Relaxed structures: Y3ScO6

In Y3ScO6, one Y atom in 9 (site 1 of 3) was replaced by Ca or Ba. All runs used one cell of 30 atoms, in which the atoms and the lattice relaxed.

Ca substituting for Y (site 1 of 3) in Y3ScO6 (R3), 1 in 9, spin-polarized, relaxed in r2SCAN (VASP):
30
Lattice="-2.8459 -4.9293 0 2.8459 -4.9293 0 0 0 14.787" pbc="T T T"
Y 0 -6.572 0.433
O 0.973 -4.704 1.245
O -1.714 -3.42 1.245
O 0.742 -1.735 1.245
Sc 0 0 2.184
Y 0 -3.286 2.867
O -0.779 -8.432 3.658
O 2 -6.317 3.658
O -1.221 -4.968 3.658
Y 0 -6.572 4.564
Y 0 0 5.37
O 0.966 -7.991 6.158
O -1.711 -6.7 6.158
O 0.745 -5.027 6.158
Sc 0 -3.286 7.091
Y 0 -6.572 7.794
O -0.864 -4.67 8.56
O 1.63 -3.343 8.56
O -0.766 -1.846 8.56
Y 0 0 9.528
Y 0 -3.286 10.264
O 0.762 -8.272 11.05
O -1.853 -6.383 11.05
O 1.091 -5.062 11.05
Sc 0 -6.572 12.006
Ca 0 0 12.713
O -0.886 -7.877 13.517
O 1.573 -6.687 13.517
O -0.687 -5.153 13.517
Y 0 -3.286 14.429

Ca substituting for Y (site 1 of 3) in Y3ScO6 (R3), 1 in 9, spin-polarized, relaxed in LDA (VASP):
30
Lattice="-2.809 -4.8653 0 2.809 -4.8653 0 0 0 14.478" pbc="T T T"
Y 0 -6.487 0.425
O 0.956 -4.634 1.222
O -1.682 -3.376 1.222
O 0.726 -1.721 1.222
Sc 0 0 2.125
Y 0 -3.244 2.805
O -0.766 -8.335 3.586
O 1.983 -6.226 3.586
O -1.218 -4.9 3.586
Y 0 -6.487 4.455
Y 0 0 5.271
O 0.953 -7.873 6.029
O -1.677 -6.619 6.029
O 0.724 -4.968 6.029
Sc 0 -3.244 6.935
Y 0 -6.487 7.647
O -0.848 -4.597 8.378
O 1.596 -3.301 8.378
O -0.748 -1.832 8.378
Y 0 0 9.327
Y 0 -3.244 10.07
O 0.74 -8.171 10.813
O -1.828 -6.286 10.813
O 1.088 -5.004 10.813
Sc 0 -6.487 11.765
Ca 0 0 12.47
O -0.861 -7.783 13.234
O 1.553 -6.585 13.234
O -0.692 -5.093 13.234
Y 0 -3.244 14.091

Ba substituting for Y (site 1 of 3) in Y3ScO6 (R3), 1 in 9, spin-polarized, relaxed in r2SCAN (VASP):
30
Lattice="-2.8697 -4.9705 0 2.8697 -4.9705 0 0 0 14.8325" pbc="T T T"
Y 0 -6.627 0.439
O 1.003 -4.764 1.282
O -1.758 -3.457 1.282
O 0.755 -1.72 1.282
Sc 0 0 2.27
Y 0 -3.314 2.945
O -0.799 -8.509 3.702
O 2.029 -6.378 3.702
O -1.23 -4.995 3.702
Y 0 -6.627 4.604
Y 0 0 5.441
O 0.969 -8.052 6.167
O -1.718 -6.754 6.167
O 0.749 -5.076 6.167
Sc 0 -3.314 7.099
Y 0 -6.627 7.835
O -0.88 -4.698 8.534
O 1.639 -3.383 8.534
O -0.759 -1.86 8.534
Y 0 0 9.537
Y 0 -3.314 10.245
O 0.756 -8.305 10.969
O -1.831 -6.443 10.969
O 1.075 -5.134 10.969
Sc 0 -6.627 11.918
Ba 0 0 13.036
O -1.097 -7.673 13.524
O 1.455 -7.054 13.524
O -0.358 -5.154 13.524
Y 0 -3.314 14.587

Ba substituting for Y (site 1 of 3) in Y3ScO6 (R3), 1 in 9, spin-polarized, relaxed in LDA (VASP):
30
Lattice="-2.8326 -4.9063 0 2.8326 -4.9063 0 0 0 14.519" pbc="T T T"
Y 0 -6.542 0.433
O 0.986 -4.696 1.256
O -1.728 -3.412 1.256
O 0.741 -1.704 1.256
Sc 0 0 2.216
Y 0 -3.271 2.887
O -0.786 -8.41 3.629
O 2.011 -6.288 3.629
O -1.225 -4.927 3.629
Y 0 -6.542 4.494
Y 0 0 5.339
O 0.956 -7.936 6.036
O -1.686 -6.673 6.036
O 0.729 -5.016 6.036
Sc 0 -3.271 6.938
Y 0 -6.542 7.681
O -0.864 -4.628 8.353
O 1.608 -3.341 8.353
O -0.743 -1.844 8.353
Y 0 0 9.325
Y 0 -3.271 10.043
O 0.737 -8.207 10.738
O -1.811 -6.348 10.738
O 1.073 -5.071 10.738
Sc 0 -6.542 11.663
Ba 0 0 12.778
O -1.074 -7.576 13.23
O 1.433 -6.954 13.23
O -0.359 -5.095 13.23
Y 0 -3.271 14.261
